Computed properties of Mn2CoIrNi5 (Cm)

Mn2CoIrNi5 was modelled from Fe2Co2Ni5 (C2/m) by replacing Fe by Mn, then replacing 50% of the Co by Ir in an ordered pattern.

Method
Structure relaxed by r2SCAN in the program VASP. Relaxed separately: PBEsol (VASP) and the machine-learned potential MACE-MPA-0.

Computing times, on virtual CPUs of a shared Intel Xeon server
Method | k-points | One run
r2SCAN (VASP) | 9×9×6 | not given
PBEsol (VASP) | 9×9×6 | not given
TM (VASP) | 9×9×6 | not given
LAK (VASP) | 9×9×6 | not given
MACE-MPA-0 | n/a | under 1 s on 1 CPU
PBEsol+DMFT (w2dynamics) | 10×10×6 | 28 min on 16 CPUs
One run is the wall time to compute the 9-atom cell from scratch, at fixed geometry with those k-points, plus any analysis of its bands, orbitals and charges, which differs between methods. DMFT's k-points and times are for primitive cells, which can have fewer atoms, and one run covers its bands and all the iterations of its loop.

r2SCAN tends to overstate a metal's moments. The formation energy's elemental references include antiferromagnetic fcc Mn. Optical values are for the mean permittivity over polarisations, from direct transitions, broadened by 0.1 eV or more, and lack excitons, local fields and phonons. They have a k-mesh of their own (12×12×8), which can leave them a few per cent off. Free electrons have Gaussian fillings of 0.2 eV here, and an assumed damping of 0.1 eV. In tests on known metals, the reflectance of orange or red light was typically 5 points off, but up to 30 in coloured ones such as copper and gold. The spins were started parallel, and another order may lie lower.

Structure
The crystal is monoclinic (Cm). Its primitive cell in extended XYZ format, in Å:
9
Lattice="5.4325 -1.7916 -0.0018 5.4325 1.7916 -0.0018 -1.7957 0 5.4421" pbc="T T T"
Mn 3.578 0 3.685
Mn 5.487 0 1.732
Ir 0.055 0 3.646
Co 8.967 0 1.748
Ni 10.838 0 0.018
Ni 1.864 0 1.778
Ni 7.284 0 3.646
Ni 3.601 0 0.043
Ni 7.266 0 0.011

Stability
At 0 K, MACE-MPA-0 finds no imaginary vibration in a supercell of 72 atoms. Its r2SCAN energy of mixing from Mn2Co2Ni5 and Mn2Ir2Ni5 in the C2/m structure is −6 meV/atom.

Properties
Formation energy (eV/atom): r2SCAN gives −0.118, PBEsol gives −0.010, MACE-MPA-0 gives −0.058
Spin moment per atom (μB): r2SCAN gives 1.46, PBEsol gives 0.98
Volume per atom (Å³): r2SCAN gives 11.77, PBEsol gives 11.12, MACE-MPA-0 gives 11.81
Reflectance at 589 nm (%): r2SCAN gives 63.4, PBEsol gives 69.8
Refractive index at 589 nm: r2SCAN gives 3.03, PBEsol gives 3.04

It has no band gap in r2SCAN. Dynamical mean-field theory (PBEsol+DMFT in w2dynamics; U = 7.3 eV and J = 0.88 eV on Co d; U = 6 eV and J = 0.76 eV on Mn d; U = 8.5 eV and J = 0.93 eV on Ni d) describes the paramagnet at 600 K. Such results depend on U and J. The paramagnet is a metal whose carriers scatter off the localised d electrons of Mn, so no mass enhancement is given. It has unscreened d moments of up to 3.5 μB.